Relaxed structures: La2O2Te

A uniaxial stress strained La2O2Te along [110]. Positive strain is tensile. The atoms and the rest of the lattice relaxed, so that the only stress is the imposed one.

La2O2Te (I4/mmm), +0.75% uniaxial strain along [110], relaxed in r2SCAN (VASP):
{"group": "Fmmm", "cell": {"a": 5.828, "b": 5.881, "c": 13.116}, "sites": [["La", "8i", 0, 0, 0.3406], ["O", "8f", 0.25, 0.25, 0.25], ["Te", "4a", 0, 0, 0]]}

La2O2Te (I4/mmm), +0.75% uniaxial strain along [110], relaxed in PBEsol (VASP):
{"group": "Fmmm", "cell": {"a": 5.763, "b": 5.815, "c": 12.926}, "sites": [["La", "8i", 0, 0, 0.3417], ["O", "8f", 0.25, 0.25, 0.25], ["Te", "4a", 0, 0, 0]]}

La2O2Te (I4/mmm), +1.5% uniaxial strain along [110], relaxed in r2SCAN (VASP):
{"group": "Fmmm", "cell": {"a": 5.819, "b": 5.925, "c": 13.087}, "sites": [["La", "8i", 0, 0, 0.3404], ["O", "8f", 0.25, 0.25, 0.25], ["Te", "4a", 0, 0, 0]]}

La2O2Te (I4/mmm), +1.5% uniaxial strain along [110], relaxed in PBEsol (VASP):
{"group": "Fmmm", "cell": {"a": 5.753, "b": 5.859, "c": 12.898}, "sites": [["La", "8i", 0, 0, 0.3414], ["O", "8f", 0.25, 0.25, 0.25], ["Te", "4a", 0, 0, 0]]}

La2O2Te (I4/mmm), +2.25% uniaxial strain along [110], relaxed in r2SCAN (VASP):
{"group": "Fmmm", "cell": {"a": 5.81, "b": 5.969, "c": 13.061}, "sites": [["La", "8i", 0, 0, 0.3401], ["O", "8f", 0.25, 0.25, 0.25], ["Te", "4a", 0, 0, 0]]}

La2O2Te (I4/mmm), +2.25% uniaxial strain along [110], relaxed in PBEsol (VASP):
{"group": "Fmmm", "cell": {"a": 5.744, "b": 5.902, "c": 12.87}, "sites": [["La", "8i", 0, 0, 0.3412], ["O", "8f", 0.25, 0.25, 0.25], ["Te", "4a", 0, 0, 0]]}

La2O2Te (I4/mmm), +2.25% uniaxial strain along [110], other dimensions held, relaxed in r2SCAN (VASP):
{"group": "Fmmm", "cell": {"a": 5.838, "b": 5.969, "c": 13.145}, "sites": [["La", "8i", 0, 0, 0.3396], ["O", "8f", 0.25, 0.25, 0.25], ["Te", "4a", 0, 0, 0]]}

La2O2Te (I4/mmm), +2.25% uniaxial strain along [110], other dimensions held, relaxed in PBEsol (VASP):
{"group": "Fmmm", "cell": {"a": 5.772, "b": 5.902, "c": 12.955}, "sites": [["La", "8i", 0, 0, 0.3406], ["O", "8f", 0.25, 0.25, 0.25], ["Te", "4a", 0, 0, 0]]}
